Crystal record: Sc8Ta (I4/mmm)

The starting structure is a calculated one from the Alexandria database (agm003267254).

Method
We optimised the atoms and lattice with plane-wave r2SCAN in our DFT code, keeping the symmetry. We then ran the hybrid HSE06 (our DFT code) on the result. For comparison we relaxed it with PBEsol (our DFT code).

Computing times, on virtual CPUs of a shared AMD EPYC server
Method | k-points | One run
r2SCAN (our DFT code) | 7×7×7 | 68 s on 1 CPU
r2SCAN (VASP) | 7×7×7 | not given
PBEsol (our DFT code) | 7×7×7 | 34 s on 1 CPU
r2SCAN+SOC (our DFT code) | 7×7×7 | 2 min on 2 CPUs
HSE06 (our DFT code) | 7×7×7 | 56 s on 12 CPUs
HSE03 (our DFT code) | 7×7×7 | 45 s on 12 CPUs
One run is the wall time to compute the 9-atom cell from scratch, at fixed geometry with those k-points, plus any analysis of its bands, orbitals and charges, which differs between methods.

HSE06 tends to make a metal's bands too wide and its moments too large, so a GGA is often nearer to measurement. The density of states is a broadened average over interpolated bands, and can be 20% or more from the value at the Fermi level itself.

Properties
Property | Method and value
Formation energy (eV/atom) | r2SCAN gives 0.094, PBEsol gives 0.086
Volume per atom (Å³) | r2SCAN gives 23.81, PBEsol gives 22.52
Bulk modulus (GPa) | PBEsol gives 63
Density of states at E_F (states/eV per atom) | r2SCAN gives 1.39, HSE06 gives 0.86, PBEsol gives 1.45
Shear modulus (GPa) | PBEsol gives 28
Debye temperature from elasticity (K) | PBEsol gives 298

It has no band gap in r2SCAN, and the states at the Fermi level are mainly Sc d. It has none in HSE06 or HSE03 either.

Stability
At 0 K, PBEsol finds no imaginary vibration at the zone centre. In r2SCAN it is unstable against its elements.

Structure
The crystal is tetragonal (I4/mmm). Its primitive cell in extended XYZ format, in Å:
9
Lattice="-4.842 4.842 2.285 4.842 -4.842 2.285 4.842 4.842 -2.285" pbc="T T T"
Sc 3.32 3.32 0
Sc 1.522 1.522 2.285
Sc 1.522 -1.522 2.285
Sc -1.522 1.522 2.285
Sc 3.122 0 0
Sc 6.562 0 0
Sc 0 3.122 0
Sc 0 6.562 0
Ta 0 0 0